Relaxed structures: TaWMo2C4

In TaWMo2C4, every Mo atom was replaced by Ti, Zr or Nb. Each began in the structure of TaWMo2C4, and the atoms and the lattice relaxed within its symmetry.

TaWMo2C4 (Pmm2), relaxed in PBEsol (our DFT code):
{"group": "Pmm2", "cell": {"a": 2.92, "b": 5.662, "c": 5.062}, "sites": [["C", "2g", 0, 0.248, 0.9976], ["C", "2h", 0.5, 0.2409, 0.5023], ["Mo", "1c", 0.5, 0, 0.8317], ["Mo", "1d", 0.5, 0.5, 0.8351], ["Ta", "1b", 0, 0.5, 0.3331], ["W", "1a", 0, 0, 0.3336]]}

TaWMo2C4 (Pmm2), relaxed in rev-vdW-DF2 (VASP):
{"group": "Pmm2", "cell": {"a": 2.936, "b": 5.695, "c": 5.088}, "sites": [["C", "2g", 0, 0.248, 0.9973], ["C", "2h", 0.5, 0.241, 0.5026], ["Mo", "1c", 0.5, 0, 0.8316], ["Mo", "1d", 0.5, 0.5, 0.8353], ["Ta", "1b", 0, 0.5, 0.3331], ["W", "1a", 0, 0, 0.3336]]}

TaWMo2C4 (Pmm2), relaxed in LAK (VASP):
{"group": "Pmm2", "cell": {"a": 2.961, "b": 5.72, "c": 5.133}, "sites": [["C", "2g", 0, 0.2479, 0.9993], ["C", "2h", 0.5, 0.2395, 0.5004], ["Mo", "1c", 0.5, 0, 0.8314], ["Mo", "1d", 0.5, 0.5, 0.8364], ["Ta", "1b", 0, 0.5, 0.3329], ["W", "1a", 0, 0, 0.3333]]}

TaWMo2C4 (Pmm2), relaxed in r2SCAN-L (VASP):
{"group": "Pmm2", "cell": {"a": 2.949, "b": 5.706, "c": 5.11}, "sites": [["C", "2g", 0, 0.248, 0.9984], ["C", "2h", 0.5, 0.2406, 0.5015], ["Mo", "1c", 0.5, 0, 0.8316], ["Mo", "1d", 0.5, 0.5, 0.8357], ["Ta", "1b", 0, 0.5, 0.333], ["W", "1a", 0, 0, 0.3335]]}

TaWTi2C4 (Pmm2), relaxed in PBEsol (our DFT code):
{"group": "Pmm2", "cell": {"a": 2.97, "b": 5.576, "c": 5.165}, "sites": [["C", "2g", 0, 0.2522, 0.0055], ["C", "2h", 0.5, 0.2389, 0.4924], ["Ta", "1b", 0, 0.5, 0.3321], ["Ti", "1c", 0.5, 0, 0.8406], ["Ti", "1d", 0.5, 0.5, 0.8396], ["W", "1a", 0, 0, 0.3252]]}

TaWTi2C4 (Pmm2), relaxed in rev-vdW-DF2 (VASP):
{"group": "Pmm2", "cell": {"a": 2.987, "b": 5.608, "c": 5.194}, "sites": [["C", "2g", 0, 0.2524, 0.005], ["C", "2h", 0.5, 0.2392, 0.4928], ["Ta", "1b", 0, 0.5, 0.3317], ["Ti", "1c", 0.5, 0, 0.8413], ["Ti", "1d", 0.5, 0.5, 0.8392], ["W", "1a", 0, 0, 0.3254]]}

TaWTi2C4 (Pmm2), relaxed in LAK (VASP):
{"group": "Pmm2", "cell": {"a": 3.021, "b": 5.612, "c": 5.256}, "sites": [["C", "2g", 0, 0.2544, 0.0053], ["C", "2h", 0.5, 0.2389, 0.4913], ["Ta", "1b", 0, 0.5, 0.3292], ["Ti", "1c", 0.5, 0, 0.8517], ["Ti", "1d", 0.5, 0.5, 0.8362], ["W", "1a", 0, 0, 0.3231]]}

TaWTi2C4 (Pmm2), relaxed in r2SCAN-L (VASP):
{"group": "Pmm2", "cell": {"a": 3.001, "b": 5.605, "c": 5.222}, "sites": [["C", "2g", 0, 0.2532, 0.0044], ["C", "2h", 0.5, 0.2393, 0.4929], ["Ta", "1b", 0, 0.5, 0.3303], ["Ti", "1c", 0.5, 0, 0.8459], ["Ti", "1d", 0.5, 0.5, 0.8387], ["W", "1a", 0, 0, 0.3241]]}

TaWZr2C4 (Pmm2), relaxed in PBEsol (our DFT code):
{"group": "Pmm2", "cell": {"a": 3.077, "b": 5.73, "c": 5.404}, "sites": [["C", "2g", 0, 0.2511, 0.0259], ["C", "2h", 0.5, 0.239, 0.4733], ["Ta", "1b", 0, 0.5, 0.3297], ["W", "1a", 0, 0, 0.329], ["Zr", "1c", 0.5, 0, 0.8405], ["Zr", "1d", 0.5, 0.5, 0.8357]]}

TaWZr2C4 (Pmm2), relaxed in rev-vdW-DF2 (VASP):
{"group": "Pmm2", "cell": {"a": 3.096, "b": 5.767, "c": 5.431}, "sites": [["C", "2g", 0, 0.2516, 0.025], ["C", "2h", 0.5, 0.239, 0.4744], ["Ta", "1b", 0, 0.5, 0.3288], ["W", "1a", 0, 0, 0.3298], ["Zr", "1c", 0.5, 0, 0.8415], ["Zr", "1d", 0.5, 0.5, 0.8344]]}

TaWZr2C4 (Pmm2), relaxed in LAK (VASP):
{"group": "Pmm2", "cell": {"a": 3.13, "b": 5.785, "c": 5.492}, "sites": [["C", "2g", 0, 0.2543, 0.024], ["C", "2h", 0.5, 0.2371, 0.4756], ["Ta", "1b", 0, 0.5, 0.3242], ["W", "1a", 0, 0, 0.3288], ["Zr", "1c", 0.5, 0, 0.8506], ["Zr", "1d", 0.5, 0.5, 0.8303]]}

TaWZr2C4 (Pmm2), relaxed in r2SCAN-L (VASP):
{"group": "Pmm2", "cell": {"a": 3.112, "b": 5.771, "c": 5.457}, "sites": [["C", "2g", 0, 0.2525, 0.0245], ["C", "2h", 0.5, 0.2386, 0.4751], ["Ta", "1b", 0, 0.5, 0.3269], ["W", "1a", 0, 0, 0.3299], ["Zr", "1c", 0.5, 0, 0.8449], ["Zr", "1d", 0.5, 0.5, 0.8324]]}

TaWNb2C4 (Pmm2), relaxed in r2SCAN (our DFT code):
{"group": "Pmm2", "cell": {"a": 3.008, "b": 5.719, "c": 5.233}, "sites": [["C", "2g", 0, 0.2518, 0.0078], ["C", "2h", 0.5, 0.2385, 0.4926], ["Nb", "1c", 0.5, 0, 0.8379], ["Nb", "1d", 0.5, 0.5, 0.8317], ["Ta", "1b", 0, 0.5, 0.3328], ["W", "1a", 0, 0, 0.3303]]}

TaWNb2C4 (Pmm2), relaxed in PBEsol (our DFT code):
{"group": "Pmm2", "cell": {"a": 2.986, "b": 5.707, "c": 5.188}, "sites": [["C", "2g", 0, 0.2508, 0.0072], ["C", "2h", 0.5, 0.2393, 0.4931], ["Nb", "1c", 0.5, 0, 0.8361], ["Nb", "1d", 0.5, 0.5, 0.8329], ["Ta", "1b", 0, 0.5, 0.3326], ["W", "1a", 0, 0, 0.3313]]}

TaWNb2C4 (Pmm2), relaxed in rev-vdW-DF2 (VASP):
{"group": "Pmm2", "cell": {"a": 3.009, "b": 5.753, "c": 5.229}, "sites": [["C", "2g", 0, 0.251, 0.0088], ["C", "2h", 0.5, 0.2393, 0.4916], ["Nb", "1c", 0.5, 0, 0.8361], ["Nb", "1d", 0.5, 0.5, 0.8327], ["Ta", "1b", 0, 0.5, 0.3327], ["W", "1a", 0, 0, 0.3313]]}

TaWNb2C4 (Pmm2), relaxed in LAK (VASP):
{"group": "Pmm2", "cell": {"a": 3.039, "b": 5.769, "c": 5.296}, "sites": [["C", "2g", 0, 0.2524, 0.0108], ["C", "2h", 0.5, 0.237, 0.4898], ["Nb", "1c", 0.5, 0, 0.84], ["Nb", "1d", 0.5, 0.5, 0.8301], ["Ta", "1b", 0, 0.5, 0.3335], ["W", "1a", 0, 0, 0.3286]]}

TaWNb2C4 (Pmm2), relaxed in r2SCAN-L (VASP):
{"group": "Pmm2", "cell": {"a": 3.015, "b": 5.743, "c": 5.241}, "sites": [["C", "2g", 0, 0.2515, 0.0071], ["C", "2h", 0.5, 0.2389, 0.4932], ["Nb", "1c", 0.5, 0, 0.8372], ["Nb", "1d", 0.5, 0.5, 0.8321], ["Ta", "1b", 0, 0.5, 0.3327], ["W", "1a", 0, 0, 0.3307]]}

TaWNb2C4 (Pmm2), held on the lattice of TaWMo2C4, relaxed in r2SCAN (our DFT code):
{"group": "Pmm2", "cell": {"a": 2.938, "b": 5.682, "c": 5.095}, "sites": [["C", "2g", 0, 0.2515, 0.0067], ["C", "2h", 0.5, 0.2394, 0.4934], ["Nb", "1c", 0.5, 0, 0.8367], ["Nb", "1d", 0.5, 0.5, 0.8321], ["Ta", "1b", 0, 0.5, 0.3332], ["W", "1a", 0, 0, 0.3312]]}

TaWNb2C4 (Pmm2), held on the lattice of TaWMo2C4, relaxed in PBEsol (our DFT code):
{"group": "Pmm2", "cell": {"a": 2.92, "b": 5.662, "c": 5.062}, "sites": [["C", "2g", 0, 0.2507, 0.0063], ["C", "2h", 0.5, 0.2401, 0.4937], ["Nb", "1c", 0.5, 0, 0.8356], ["Nb", "1d", 0.5, 0.5, 0.8328], ["Ta", "1b", 0, 0.5, 0.3333], ["W", "1a", 0, 0, 0.3317]]}

TaWNb2C4 (Pmm2), held on the lattice of TaWMo2C4, relaxed in rev-vdW-DF2 (VASP):
{"group": "Pmm2", "cell": {"a": 2.936, "b": 5.695, "c": 5.088}, "sites": [["C", "2g", 0, 0.2509, 0.0077], ["C", "2h", 0.5, 0.2404, 0.4923], ["Nb", "1c", 0.5, 0, 0.8354], ["Nb", "1d", 0.5, 0.5, 0.8326], ["Ta", "1b", 0, 0.5, 0.3335], ["W", "1a", 0, 0, 0.3318]]}

TaWNb2C4 (Pmm2), held on the lattice of TaWMo2C4, relaxed in LAK (VASP):
{"group": "Pmm2", "cell": {"a": 2.961, "b": 5.72, "c": 5.134}, "sites": [["C", "2g", 0, 0.2521, 0.0095], ["C", "2h", 0.5, 0.2385, 0.4909], ["Nb", "1c", 0.5, 0, 0.8377], ["Nb", "1d", 0.5, 0.5, 0.8309], ["Ta", "1b", 0, 0.5, 0.3334], ["W", "1a", 0, 0, 0.3307]]}

TaWNb2C4 (Pmm2), held on the lattice of TaWMo2C4, relaxed in r2SCAN-L (VASP):
{"group": "Pmm2", "cell": {"a": 2.949, "b": 5.706, "c": 5.111}, "sites": [["C", "2g", 0, 0.2512, 0.0061], ["C", "2h", 0.5, 0.2398, 0.4939], ["Nb", "1c", 0.5, 0, 0.8364], ["Nb", "1d", 0.5, 0.5, 0.8323], ["Ta", "1b", 0, 0.5, 0.3331], ["W", "1a", 0, 0, 0.3315]]}
